Crystal record: SrNi2In2 (C2/m)

The starting structure is a calculated one from the Alexandria database (agm005937123).

Method
We optimised the atoms and lattice with plane-wave PBEsol in our DFT code, keeping the symmetry. For comparison we relaxed it with the hybrid HSE06 (our DFT code), the machine-learned potential PET-OMat-S and r2SCAN (our DFT code).

Computing times, on virtual CPUs of a shared AMD EPYC server
Method | k-points | One run
PBEsol (our DFT code) | 9×9×7 | 48 s on 1 CPU
r2SCAN (our DFT code) | 9×9×7 | 50 s on 1 CPU
TASK (VASP) | 9×9×7 | not given
HSE06 (our DFT code) | 7×7×6 | 50 s on 4 CPUs
PET-OMat-S | n/a | under 1 s on 1 CPU
One run is the wall time to compute the 5-atom cell from scratch, at fixed geometry with those k-points, plus any analysis of its bands, orbitals and charges, which differs between methods.

The properties listed below are for a state with no moment on Ni. HSE06 tends to make a metal's bands too wide and its moments too large, so a GGA is often nearer to measurement. The density of states is a broadened average over interpolated bands, and can be 20% or more from the value at the Fermi level itself.

Structure
The crystal is monoclinic (C2/m). Its primitive cell in POSCAR format:
SrNi2In2
1.0
5.29 -2.0385 -0.0006
5.29 2.0385 -0.0006
-1.2523 0 4.8093
Ni Sr In
2 1 2
Direct
0.2628 0.2628 0.8786
0.7372 0.7372 0.1214
0 0 0
0.3467 0.3467 0.4214
0.6533 0.6533 0.5786

Properties
Formation energy (eV/atom): PBEsol gives −0.266, HSE06 gives −0.273, PET-OMat-S gives −0.273, r2SCAN gives −0.289
Volume per atom (Å³): PBEsol gives 20.74, HSE06 gives 21.44, PET-OMat-S gives 21.81, r2SCAN gives 21.36
Bulk modulus (GPa): PBEsol gives 64, HSE06 gives 58, PET-OMat-S gives 55, r2SCAN gives 61
Density of states at E_F (states/eV per atom): PBEsol gives 0.65, HSE06 gives 0.42, r2SCAN gives 0.63
Shear modulus (GPa): PBEsol gives 29, HSE06 gives 27, PET-OMat-S gives 25, r2SCAN gives 28
Debye temperature from elasticity (K): PBEsol gives 247, HSE06 gives 239, PET-OMat-S gives 229, r2SCAN gives 243

It has no band gap in PBEsol. It has none in HSE06 either.

Stability
At 0 K, PBEsol finds no imaginary vibration at the zone centre.